Relaxed structures: YSc4AlN6

In YSc4AlN6, one Sc atom in 16 (site 4 of 4) was replaced by Sn, Hf or Pb. All runs used one cell of 48 atoms, in which the atoms and the lattice relaxed.

Sn substituting for Sc (site 4 of 4) in YSc4AlN6 (Pm), 1 in 16, relaxed in r2SCAN:
48
Lattice="-4.5549 2.278 6.6961 -4.5549 -2.278 -6.6961 0 -6.8322 6.6955" pbc="T T T"
Sc -4.552 -2.273 -6.628
N -4.55 -2.275 -4.533
N -4.558 -4.555 -2.434
N -6.832 -2.273 -2.219
Y -4.55 -2.269 -2.225
N -2.277 -2.278 -2.209
N -2.277 -4.553 -0.002
N -2.277 0.002 0.004
Sc -4.543 -4.559 0.091
Sc -6.832 -2.251 0.073
Sc -2.277 -2.275 0.081
Sc -4.558 0.005 0.068
N -4.555 -6.832 0.182
N -4.562 -2.278 0.19
Al -4.55 -6.846 2.215
N -2.277 -6.831 2.231
Sc -6.832 -4.568 2.216
N -4.561 -4.559 2.157
Sc -2.277 -4.576 2.206
Al -9.046 -2.262 2.193
N -6.832 -2.277 2.235
Al -4.619 -2.262 2.193
Sc -6.832 0.021 2.212
N -4.56 0.003 2.163
Sc -2.277 0.012 2.201
N -2.277 -2.275 2.261
N -4.554 -6.833 4.294
N -4.551 -2.277 4.262
Sc -6.832 -6.828 4.419
Sc -2.277 -6.839 4.425
Sc -6.832 -2.275 4.431
Sn -2.277 -2.277 4.417
Y -9.106 -4.563 4.469
N -6.832 -4.555 4.452
Y -4.559 -4.563 4.469
N -2.277 -4.561 4.465
Y -4.56 0.009 4.471
N -6.832 -6.832 6.691
N -2.277 -2.28 6.652
Sc -6.832 -4.561 6.762
Sc -2.277 -4.576 6.779
Sc -4.567 -2.281 6.787
N -4.555 -4.554 6.878
N -4.548 0 6.886
Al -4.56 -4.568 8.911
N -2.277 -4.559 8.923
N -4.549 -2.281 8.853
N -4.556 -4.555 10.99

Sn substituting for Sc (site 4 of 4) in YSc4AlN6 (Pm), 1 in 16, relaxed in PBEsol (doubtful: it relaxed to a cell whose proportions differ from the given one's by over 8%):
48
Lattice="-4.5245 2.264 6.6652 -4.5245 -2.264 -6.6652 0 -6.7903 6.6646" pbc="T T T"
Sc -4.522 -2.26 -6.608
N -4.521 -2.261 -4.512
N -4.517 -4.527 -2.404
Y -4.52 -2.256 -2.215
N -2.262 -2.262 -2.2
N -6.787 -2.243 -2.21
N -2.262 -4.527 -0.001
N -2.262 0.001 0.006
Sc -4.512 -4.531 0.081
Sc -2.262 -2.261 0.075
Sc -6.787 -2.236 0.069
Sc -4.527 0.004 0.057
N -4.525 -6.79 0.167
N -4.531 -2.264 0.173
N -4.528 -4.529 2.147
Al -4.52 -6.804 2.205
N -2.262 -6.79 2.22
Sc -2.262 -4.551 2.196
Sc -6.787 -4.539 2.205
Al -8.985 -2.25 2.181
N -6.787 -2.263 2.224
Al -4.588 -2.25 2.181
N -2.262 -2.261 2.245
Sc -6.787 0.02 2.202
N -4.528 0.003 2.153
Sc -2.262 0.015 2.19
N -4.524 -6.791 4.296
N -4.532 -2.263 4.261
Sc -6.787 -6.786 4.405
Sc -2.262 -6.796 4.411
N -6.787 -4.529 4.429
N -2.262 -4.549 4.443
Sc -6.787 -2.261 4.416
Sn -2.262 -2.263 4.403
Y -9.045 -4.535 4.45
Y -4.528 -4.535 4.45
Y -4.529 0.008 4.45
N -2.262 -2.266 6.634
N -6.787 -6.789 6.663
Sc -6.787 -4.533 6.726
Sc -2.262 -4.549 6.745
Sc -4.537 -2.267 6.747
N -4.524 -4.526 6.832
N -4.518 0 6.838
N -4.521 -2.265 8.812
Al -4.529 -4.539 8.87
N -2.262 -4.531 8.882
N -4.525 -4.527 10.961

Hf substituting for Sc (site 4 of 4) in YSc4AlN6 (Pm), 1 in 16, relaxed in r2SCAN:
48
Lattice="-4.5492 2.2854 6.6824 -4.5492 -2.2854 -6.6824 0 -6.8727 6.688" pbc="T T T"
Sc -4.547 -2.295 -6.618
N -4.545 -2.159 -4.527
N -4.586 -4.576 -2.374
Y -4.538 -2.285 -2.22
N -2.275 -4.577 0.001
N -6.824 -0.006 -0.008
Sc -4.538 -4.593 0.074
Sc -6.824 -2.275 0.074
Sc -2.275 -2.282 0.076
Sc -4.552 -0.01 0.064
N -4.547 -6.846 0.193
N -4.552 -2.265 0.188
Al -4.542 -7.022 2.212
N -6.824 -6.869 2.233
N -2.275 -6.858 2.236
Sc -6.824 -4.592 2.208
Sc -2.275 -4.595 2.199
N -4.556 -4.433 2.157
Al -4.587 -2.43 2.193
N -6.824 -2.286 2.234
N -2.275 -2.28 2.245
Sc -6.824 -0.004 2.207
Sc -2.275 0.005 2.194
N -4.553 0.126 2.156
N -4.548 -6.871 4.298
N -4.512 -2.29 4.308
Sc -6.824 -6.866 4.414
Sc -2.275 -6.874 4.417
Sc -6.824 -2.291 4.42
Hf -2.275 -2.291 4.41
N -6.824 -4.581 4.457
Y -4.559 -4.602 4.46
N -2.275 -4.53 4.457
N -2.275 -0.061 4.456
N -6.824 -0.012 4.461
Y -4.56 0 4.462
N -2.275 -6.869 6.682
N -2.275 -2.296 6.653
Sc -6.824 -4.582 6.757
Sc -2.275 -4.584 6.765
Sc -4.56 -2.307 6.756
N -4.551 -4.561 6.875
N -4.546 0.021 6.871
N -4.542 -2.148 8.839
Al -4.556 -4.737 8.894
Al -4.511 -0.145 8.875
N -4.55 -4.585 10.98
Y -4.54 -2.317 11.143

Hf substituting for Sc (site 4 of 4) in YSc4AlN6 (Pm), 1 in 16, relaxed in PBEsol (doubtful: it relaxed to a cell whose proportions differ from the given one's by over 8%):
48
Lattice="-4.5226 2.2601 6.6652 -4.5226 -2.2601 -6.6652 0 -6.7783 6.6646" pbc="T T T"
Sc -4.52 -2.26 -6.606
N -4.52 -2.271 -4.514
N -4.559 -4.519 -2.354
Y -4.512 -2.249 -2.218
N -2.261 -4.517 -0.003
N -6.784 -0.004 -0.008
Sc -4.512 -4.519 0.066
Sc -6.784 -2.25 0.066
Sc -2.261 -2.258 0.064
Sc -4.525 0 0.059
N -4.521 -6.779 0.175
N -4.524 -2.259 0.169
Al -4.519 -6.787 2.203
N -2.261 -6.774 2.223
Sc -6.784 -4.52 2.201
N -4.527 -4.499 2.152
Sc -2.261 -4.529 2.191
Al -9.016 -2.26 2.186
N -6.784 -2.261 2.225
Al -4.552 -2.26 2.186
N -2.261 -2.258 2.235
Sc -6.784 0.003 2.201
N -4.526 -0.011 2.151
Sc -2.261 0.008 2.189
N -4.522 -6.778 4.294
N -4.486 -2.259 4.312
Sc -6.784 -6.778 4.404
Sc -2.261 -6.779 4.407
Y -9.035 -4.53 4.448
N -6.784 -4.514 4.441
Y -4.533 -4.53 4.448
N -2.261 -4.477 4.443
Sc -6.784 -2.259 4.412
Hf -2.261 -2.259 4.408
N -6.784 -0.006 4.446
Y -4.533 0.011 4.447
N -2.261 -0.042 4.442
N -2.261 -2.26 6.636
N -2.261 -6.775 6.659
Sc -6.784 -4.523 6.729
Sc -2.261 -4.525 6.737
Sc -4.533 -2.259 6.731
N -4.524 -4.519 6.84
N -4.521 0.001 6.834
N -4.518 -2.239 8.817
Al -4.526 -4.527 8.868
N -2.261 -4.523 8.887
N -4.523 -4.518 10.959

Pb substituting for Sc (site 4 of 4) in YSc4AlN6 (Pm), 1 in 16, relaxed in r2SCAN:
48
Lattice="-4.5647 2.3046 6.6993 -4.5647 -2.3046 -6.6993 0 -6.9007 6.6948" pbc="T T T"
N -4.554 -2.4 -4.537
N -4.489 -4.603 -2.474
Y -4.558 -2.281 -2.22
N -2.282 -2.288 -2.203
N -6.847 -2.211 -2.216
Sc -4.56 -9.176 0.044
N -6.847 -4.611 0.018
N -2.282 -4.606 0.004
N -2.282 0 0.015
Sc -4.547 -4.605 0.113
Sc -6.847 -2.264 0.076
Sc -2.282 -2.304 0.087
N -4.567 -6.931 0.164
N -4.585 -2.324 0.198
Al -4.563 -6.798 2.211
N -4.567 -4.8 2.156
Sc -2.282 -4.652 2.203
Sc -6.847 -4.636 2.225
N -6.847 -2.28 2.225
N -2.282 -2.302 2.214
Al -8.998 -2.085 2.18
Al -4.696 -2.085 2.18
N -4.575 -0.095 2.163
Sc -2.282 0.029 2.195
Sc -6.847 0.066 2.21
N -4.64 -2.299 4.225
N -4.564 -6.908 4.321
Sc -6.847 -6.897 4.422
Sc -2.282 -6.918 4.432
N -6.847 -4.606 4.446
Sc -6.847 -2.293 4.433
Pb -2.282 -2.299 4.416
N -2.282 -4.693 4.466
Y -4.568 -4.602 4.458
Y -4.571 0.024 4.48
N -6.847 -6.887 6.698
Sc -4.569 -6.872 6.744
Sc -6.847 -4.615 6.753
Sc -2.282 -4.644 6.781
Sc -4.582 -2.3 6.812
N -4.563 -4.626 6.864
N -4.544 -0.019 6.897
N -6.847 -4.613 8.924
N -2.282 -4.618 8.923
Al -4.566 -4.494 8.91
N -4.562 -2.496 8.855
N -4.565 -4.604 11.02
Y -4.561 -2.298 11.158

Pb substituting for Sc (site 4 of 4) in YSc4AlN6 (Pm), 1 in 16, relaxed in PBEsol (doubtful: it relaxed to a cell whose proportions differ from the given one's by over 8%):
48
Lattice="-4.5369 2.2694 6.6843 -4.5369 -2.2694 -6.6843 0 -6.8082 6.6843" pbc="T T T"
Sc -4.533 -2.263 -6.628
N -4.532 -2.269 -4.527
N -4.457 -4.538 -2.439
Y -4.533 -2.259 -2.225
N -2.268 -2.26 -2.202
N -6.805 -2.174 -2.211
N -6.805 -4.544 0.035
N -2.268 -4.541 0.008
N -2.268 -0.001 0.014
Sc -4.519 -4.544 0.104
Sc -2.268 -2.266 0.065
Sc -6.805 -2.229 0.069
Sc -4.54 0.006 0.057
N -4.539 -6.807 0.168
N -4.552 -2.272 0.167
Al -4.531 -6.822 2.214
Sc -6.805 -4.558 2.225
Sc -2.268 -4.574 2.201
N -4.537 -4.55 2.159
N -6.805 -2.263 2.222
N -2.268 -2.266 2.202
Al -8.97 -2.243 2.175
Al -4.641 -2.243 2.175
Sc -6.805 0.031 2.205
N -4.542 0.001 2.157
Sc -2.268 0.02 2.188
N -4.617 -2.269 4.245
N -4.536 -6.809 4.306
Sc -6.805 -6.796 4.418
Sc -2.268 -6.823 4.423
N -6.805 -4.549 4.449
Sc -6.805 -2.266 4.434
Pb -2.268 -2.27 4.419
N -2.268 -4.637 4.462
Y -9.071 -4.548 4.465
Y -4.54 -4.548 4.465
Y -4.541 0.01 4.459
N -6.805 -6.8 6.691
Sc -6.805 -4.548 6.745
Sc -2.268 -4.572 6.774
Sc -4.555 -2.274 6.788
N -4.535 -4.537 6.852
N -4.521 -0.002 6.851
N -4.537 -2.28 8.843
Al -4.542 -4.553 8.899
N -6.805 -4.543 8.907
N -2.268 -4.544 8.908
N -4.538 -4.54 10.99
